Relaxed structures: Al4P3As

The P and As atoms of Al4P3As were arranged in different patterns on the sites that they share. All patterns used one cell of 16 atoms with 8 of these sites, and the atoms and the lattice relaxed.

Al4P3As (Amm2), relaxed in PBEsol (GPAW):
{"group": "Amm2", "cell": {"a": 3.909, "b": 15.631, "c": 11.051}, "sites": [["Al", "2a", 0, 0, 0.004], ["Al", "2a", 0, 0, 0.4916], ["Al", "4d", 0, 0.2471, 0.9978], ["Al", "4e", 0.5, 0.1237, 0.7558], ["Al", "4e", 0.5, 0.1263, 0.2486], ["As", "4d", 0, 0.1248, 0.6244], ["P", "2b", 0.5, 0, 0.369], ["P", "2b", 0.5, 0, 0.881], ["P", "4d", 0, 0.1252, 0.1256], ["P", "4e", 0.5, 0.2498, 0.875]]}

Al4P3As (Pmm2), relaxed in PBEsol (GPAW):
{"group": "Pmm2", "cell": {"a": 3.909, "b": 7.817, "c": 5.525}, "sites": [["Al", "1c", 0.5, 0, 0.5041], ["Al", "1d", 0.5, 0.5, 0.5208], ["Al", "2g", 0, 0.2434, 0.0037], ["As", "1b", 0, 0.5, 0.2575], ["P", "1a", 0, 0, 0.2585], ["P", "2h", 0.5, 0.246, 0.758]]}
